Relaxed structures: RbKS

In RbKS, every Rb atom was replaced by Cs or Tl. Each began in the structure of RbKS, and the atoms and the lattice relaxed within its symmetry.

RbKS (Pnma), relaxed in r2SCAN (VASP):
{"group": "Pnma", "cell": {"a": 8.246, "b": 5.004, "c": 9.464}, "sites": [["K", "4c", 0.1481, 0.25, 0.4244], ["Rb", "4c", 0.0217, 0.25, 0.8208], ["S", "4c", 0.2362, 0.75, 0.6088]]}

RbKS (Pnma), relaxed in PBEsol (GPAW):
{"group": "Pnma", "cell": {"a": 8.16, "b": 4.932, "c": 9.395}, "sites": [["K", "4c", 0.147, 0.25, 0.4256], ["Rb", "4c", 0.0232, 0.25, 0.8232], ["S", "4c", 0.2369, 0.75, 0.6108]]}

RbKS (Pnma), relaxed in LDA (VASP):
{"group": "Pnma", "cell": {"a": 7.971, "b": 4.843, "c": 9.228}, "sites": [["K", "4c", 0.1483, 0.25, 0.4252], ["Rb", "4c", 0.0235, 0.25, 0.8206], ["S", "4c", 0.2376, 0.75, 0.6104]]}

RbKS (Pnma), relaxed in MS-PBEl (VASP):
{"group": "Pnma", "cell": {"a": 8.466, "b": 5.098, "c": 9.665}, "sites": [["K", "4c", 0.1455, 0.25, 0.4252], ["Rb", "4c", 0.0225, 0.25, 0.8253], ["S", "4c", 0.2361, 0.75, 0.6095]]}

RbKS (Pnma), relaxed in SCAN (VASP):
{"group": "Pnma", "cell": {"a": 8.203, "b": 5.003, "c": 9.422}, "sites": [["K", "4c", 0.1492, 0.25, 0.4237], ["Rb", "4c", 0.0209, 0.25, 0.8193], ["S", "4c", 0.2359, 0.75, 0.6069]]}

CsKS (Pnma), relaxed in PBEsol (GPAW):
{"group": "Pnma", "cell": {"a": 8.499, "b": 5.072, "c": 9.379}, "sites": [["Cs", "4c", 0.0224, 0.25, 0.8231], ["K", "4c", 0.1456, 0.25, 0.4253], ["S", "4c", 0.2237, 0.75, 0.6102]]}

CsKS (Pnma), relaxed in MS-PBEl (VASP):
{"group": "Pnma", "cell": {"a": 8.827, "b": 5.255, "c": 9.688}, "sites": [["Cs", "4c", 0.0245, 0.25, 0.8235], ["K", "4c", 0.1443, 0.25, 0.4251], ["S", "4c", 0.223, 0.75, 0.6087]]}

CsKS (Pnma), relaxed in SCAN (VASP):
{"group": "Pnma", "cell": {"a": 8.61, "b": 5.156, "c": 9.394}, "sites": [["Cs", "4c", 0.0178, 0.25, 0.8201], ["K", "4c", 0.1468, 0.25, 0.4239], ["S", "4c", 0.2203, 0.75, 0.607]]}

TlKS (Pnma), relaxed in PBEsol (GPAW):
{"group": "Pnma", "cell": {"a": 7.088, "b": 4.803, "c": 10.242}, "sites": [["K", "4c", 0.1464, 0.25, 0.387], ["S", "4c", 0.2072, 0.25, 0.0703], ["Tl", "4c", 0.0124, 0.75, 0.1573]]}

TlKS (Pnma), relaxed in LDA (VASP) (doubtful: it relaxed to a cell whose proportions differ from the given one's by over 8%):
{"group": "Pnma", "cell": {"a": 6.669, "b": 4.89, "c": 9.868}, "sites": [["K", "4c", 0.1581, 0.25, 0.394], ["S", "4c", 0.1978, 0.25, 0.0754], ["Tl", "4c", 0.0093, 0.75, 0.1697]]}

TlKS (Pnma), relaxed in MS-PBEl (VASP):
{"group": "Pnma", "cell": {"a": 7.638, "b": 4.795, "c": 10.906}, "sites": [["K", "4c", 0.1348, 0.25, 0.3788], ["S", "4c", 0.2172, 0.25, 0.0602], ["Tl", "4c", 0.0203, 0.75, 0.142]]}

TlKS (Pnma), relaxed in SCAN (VASP):
{"group": "Pnma", "cell": {"a": 7.218, "b": 4.814, "c": 10.359}, "sites": [["K", "4c", 0.147, 0.25, 0.3849], ["S", "4c", 0.2125, 0.25, 0.0693], ["Tl", "4c", 0.0122, 0.75, 0.1559]]}

CsKS (Pnma), held on the lattice of RbKS, relaxed in r2SCAN (VASP):
{"group": "Pnma", "cell": {"a": 8.246, "b": 5.004, "c": 9.464}, "sites": [["Cs", "4c", 0.0195, 0.25, 0.8181], ["K", "4c", 0.1515, 0.25, 0.4233], ["S", "4c", 0.2251, 0.75, 0.6077]]}

CsKS (Pnma), held on the lattice of RbKS, relaxed in PBEsol (GPAW):
{"group": "Pnma", "cell": {"a": 8.161, "b": 4.931, "c": 9.395}, "sites": [["Cs", "4c", 0.0224, 0.25, 0.8213], ["K", "4c", 0.1495, 0.25, 0.4251], ["S", "4c", 0.2267, 0.75, 0.6108]]}

CsKS (Pnma), held on the lattice of RbKS, relaxed in MS-PBEl (VASP):
{"group": "Pnma", "cell": {"a": 8.466, "b": 5.099, "c": 9.664}, "sites": [["Cs", "4c", 0.0222, 0.25, 0.8224], ["K", "4c", 0.1473, 0.25, 0.4255], ["S", "4c", 0.2264, 0.75, 0.6102]]}

CsKS (Pnma), held on the lattice of RbKS, relaxed in SCAN (VASP):
{"group": "Pnma", "cell": {"a": 8.206, "b": 5.003, "c": 9.42}, "sites": [["Cs", "4c", 0.0174, 0.25, 0.816], ["K", "4c", 0.1525, 0.25, 0.423], ["S", "4c", 0.2249, 0.75, 0.6063]]}
